Relaxed structures: InAlPSb

Biaxial strain was applied to InAlPSb in the (0001) plane. Positive strain is tensile. Indices refer to the conventional cell of the ordered crystal (R3m). The atoms and the rest of the lattice relaxed, so that the only stress is the imposed one.

InAlPSb (R3m), +1.5% biaxial strain in the (0001) plane, relaxed in PBE (GPAW):
{"group": "R3m", "cell": {"a": 4.323, "c": 21.129}, "sites": [["Al", "3a", 0, 0, 0.9926], ["In", "3a", 0, 0, 0.5081], ["P", "3a", 0, 0, 0.6301], ["Sb", "3a", 0, 0, 0.1192]]}

InAlPSb (R3m), +3% biaxial strain in the (0001) plane, relaxed in PBE (GPAW):
{"group": "R3m", "cell": {"a": 4.387, "c": 20.97}, "sites": [["Al", "3a", 0, 0, 0.9924], ["In", "3a", 0, 0, 0.5073], ["P", "3a", 0, 0, 0.6304], ["Sb", "3a", 0, 0, 0.1199]]}

InAlPSb (R3m), +4.5% biaxial strain in the (0001) plane, relaxed in PBE (GPAW):
{"group": "R3m", "cell": {"a": 4.451, "c": 20.816}, "sites": [["Al", "3a", 0, 0, 0.0078], ["In", "3a", 0, 0, 0.4935], ["P", "3a", 0, 0, 0.3694], ["Sb", "3a", 0, 0, 0.8793]]}

InAlPSb (R3m), +4.5% biaxial strain in the (0001) plane, other dimensions held, relaxed in PBE (GPAW):
{"group": "R3m", "cell": {"a": 4.451, "c": 21.293}, "sites": [["Al", "3a", 0, 0, 0.0071], ["In", "3a", 0, 0, 0.493], ["P", "3a", 0, 0, 0.3703], ["Sb", "3a", 0, 0, 0.8797]]}
